Relaxed structures: Ga2PAs

In Ga2PAs, every Ga atom was replaced by B or In. Each began in the structure of Ga2PAs, and the atoms and the lattice relaxed within its symmetry.

Ga2PAs (Pmc21), relaxed in PBEsol+D3(BJ) (GPAW):
{"group": "Pmc2_1", "cell": {"a": 3.905, "b": 6.755, "c": 6.429}, "sites": [["As", "2a", 0, 0.3318, 0.6259], ["Ga", "2a", 0, 0.3266, 0.0055], ["Ga", "2b", 0.5, 0.1602, 0.4933], ["P", "2b", 0.5, 0.165, 0.1253]]}

In2PAs (Pmc21), relaxed in PBEsol+D3(BJ) (GPAW):
{"group": "Pmc2_1", "cell": {"a": 4.177, "b": 7.228, "c": 6.857}, "sites": [["As", "2a", 0, 0.332, 0.6258], ["In", "2a", 0, 0.3268, 0.0058], ["In", "2b", 0.5, 0.1605, 0.4935], ["P", "2b", 0.5, 0.1651, 0.1249]]}
